Relaxed structures: CsYIn2Cl6

In CsYIn2Cl6, one In atom in 6 (site 2 of 2) was replaced by Zn, Hg or Tl. All runs used one cell of 30 atoms, in which the atoms and the lattice relaxed.

CsYIn2Cl6 (R3), relaxed in PBEsol (GPAW):
{"group": "R3", "cell": {"a": 7.761, "c": 19.795}, "sites": [["Cl", "9b", 0.0618, 0.3695, 0.1124], ["Cl", "9b", 0.0914, 0.7026, 0.2683], ["Cs", "3a", 0, 0, 0.9975], ["In", "3a", 0, 0, 0.2018], ["In", "3a", 0, 0, 0.7175], ["Y", "3a", 0, 0, 0.5151]]}

Zn substituting for In (site 2 of 2) in CsYIn2Cl6 (R3), 1 in 6, spin-polarized, relaxed in PBEsol (GPAW):
30
Lattice="-3.7367 -6.4722 0 3.7367 -6.4722 0 0 0 20.3183" pbc="T T T"
Cs 0 0 0.705
In 0 -4.315 0.873
Cl -1.349 -10.395 2.75
Cl 2.203 -8.915 2.75
Cl -0.855 -6.579 2.75
Y 0 -8.63 4.049
Zn 0 0 4.71
Cl 0.326 -10.695 5.748
Cl -1.952 -7.879 5.748
Cl 1.626 -7.314 5.748
Cs 0 -4.315 5.864
In 0 -8.63 8.305
Cl -1.551 -5.927 8.706
Cl 2.172 -4.852 8.706
Cl -0.621 -2.166 8.706
Y 0 0 10.034
In 0 -4.315 10.75
Cl 0.697 -11.015 11.672
Cl -2.414 -8.04 11.672
Cl 1.718 -6.833 11.672
Cs 0 -8.63 13.825
In 0 0 14.027
Cl -1.146 -6.177 15.869
Cl 2.186 -4.376 15.869
Cl -1.04 -2.391 15.869
Y 0 -4.315 17.267
In 0 -8.63 17.635
Cl 0.982 -6.135 18.948
Cl -2.067 -4.255 18.948
Cl 1.085 -2.555 18.948

Hg substituting for In (site 2 of 2) in CsYIn2Cl6 (R3), 1 in 6, spin-polarized, relaxed in PBEsol (GPAW):
30
Lattice="-3.8442 -6.6583 0 3.8442 -6.6583 0 0 0 19.8919" pbc="T T T"
Cs 0 0 0.21
In 0 -4.439 0.896
Cl -1.065 -10.826 2.379
Cl 2.22 -8.826 2.379
Cl -1.155 -6.981 2.379
Y 0 -8.878 3.719
Hg 0 0 4.117
Cl 0.598 -10.832 5.451
Cl -1.991 -8.418 5.451
Cl 1.394 -7.383 5.451
Cs 0 -4.439 6.39
In 0 -8.878 7.696
Cl -1.65 -6.494 8.82
Cl 2.605 -4.84 8.82
Cl -0.955 -1.983 8.82
Y 0 0 10.222
In 0 -4.439 10.546
Cl 1.845 -6.372 11.935
Cl -2.596 -5.07 11.935
Cl 0.751 -1.875 11.935
Cs 0 -8.878 13.116
In 0 0 14.267
Cl -0.899 -6.458 15.436
Cl 2.198 -4.208 15.436
Cl -1.299 -2.651 15.436
Y 0 -4.439 16.815
In 0 -8.878 17.248
Cl 0.926 -6.254 18.512
Cl -2.035 -4.333 18.512
Cl 1.109 -2.73 18.512

Tl substituting for In (site 2 of 2) in CsYIn2Cl6 (R3), 1 in 6, relaxed in PBEsol (GPAW):
30
Lattice="-3.8873 -6.733 0 3.8873 -6.733 0 0 0 19.8127" pbc="T T T"
In 0 -4.489 1.008
Cl -0.931 -10.991 2.204
Cl 2.209 -8.777 2.204
Cl -1.278 -7.164 2.204
Y 0 -8.977 3.572
Tl 0 0 4.017
Cl 0.865 -10.805 5.292
Cl -2.015 -8.813 5.292
Cl 1.15 -7.315 5.292
Cs 0 -4.489 6.618
In 0 -8.977 7.578
Cl -1.677 -6.578 8.854
Cl 2.648 -4.896 8.854
Cl -0.971 -1.991 8.854
Y 0 0 10.218
In 0 -4.489 10.62
Cl 1.868 -6.485 11.932
Cl -2.663 -5.108 11.932
Cl 0.795 -1.873 11.932
Cs 0 -8.977 13.159
In 0 0 14.221
Cl -0.956 -6.489 15.44
Cl 2.21 -4.317 15.44
Cl -1.254 -2.66 15.44
Y 0 -4.489 16.807
In 0 -8.977 17.209
Cl 0.793 -6.358 18.523
Cl -2.016 -4.241 18.523
Cl 1.222 -2.867 18.523
Cs 0 0 19.728
